Computed properties of La2InSi (Amm2)

This crystal was built from La2AlSi (Amm2) by replacing Al by In.

Structure relaxed by r2SCAN in our DFT code. Relaxed separately: PBEsol (our DFT code).

Computing times, on virtual CPUs of a shared AMD EPYC server
Method | k-points | One run
r2SCAN (our DFT code) | 9×9×9 | 72 s on 1 CPU
PBEsol (our DFT code) | 9×9×9 | 51 s on 1 CPU
TPSS (VASP) | 9×9×9 | not given
HSE06 (our DFT code) | 7×7×7 | 67 s on 4 CPUs
HSE12 (our DFT code) | 7×7×7 | 85 s on 4 CPUs
One run is the wall time to compute the 4-atom cell from scratch, at fixed geometry with those k-points, plus any analysis of its bands, orbitals and charges, which differs between methods.

The plasma energy is the unscreened one, from the bands' slopes on the Fermi surface, which was sampled on a fine grid of its own, and not on the k-mesh. It is not the plasmon's energy, which is shifted by transitions between bands. Among metals that have been measured, Drude fits to optical data mostly come within 10% of such values for simple and noble metals. They are up to about 40% lower for transition metals and their compounds, and lower still for strongly correlated ones. The mean over directions is a root mean square. The resistivity is only the part that phonons cause in a perfect, ordered crystal, by the Boltzmann equation with harmonic phonons and no thermal expansion. In tests, half of 74 compounds measured 1.1 to 2 times r2SCAN's value, or 1.2 to 2.1 times PBEsol's, in part from their defects. A quarter measured more, carbides often several times as much, and a few about a third less than was computed. With a mean free path under about 3 nm a real metal's resistivity begins to saturate. That is left out, and may be why PBEsol puts titanium's and vanadium's about 25% high. Vanadium's is 60% high in r2SCAN, which makes its coupling too strong. The mean over directions is the inverse of the mean conductivity, and is near a polycrystal's value.

The crystal is orthorhombic, Amm2 (No. 38), with a = 4.282 Å, b = 4.706 Å, c = 11.730 Å. Its sites are In 2a (0, 0, 0.2877); Si 2b (1/2, 0, 0.4364); La 2a (0, 0, 0.9965), 2b (1/2, 0, 0.7138).

At 0 K, r2SCAN finds no imaginary vibration in a supercell of 108 atoms.

Formation energy (eV/atom): r2SCAN gives −0.692, PBEsol gives −0.591
Volume per atom (Å³): r2SCAN gives 29.55, PBEsol gives 28.17
Resistivity from phonons at 300 K (mean over directions), in μΩ cm: r2SCAN gives 107.8, PBEsol gives 95.4
Drude plasma energy (mean over directions), in eV: r2SCAN gives 2.64, PBEsol gives 2.70

It has no band gap in r2SCAN, and the states at the Fermi level are mainly La d. It has none in HSE06 or HSE12 either. PBEsol+D3 in the program GPAW has no result, as it didn't converge within the allowed steps.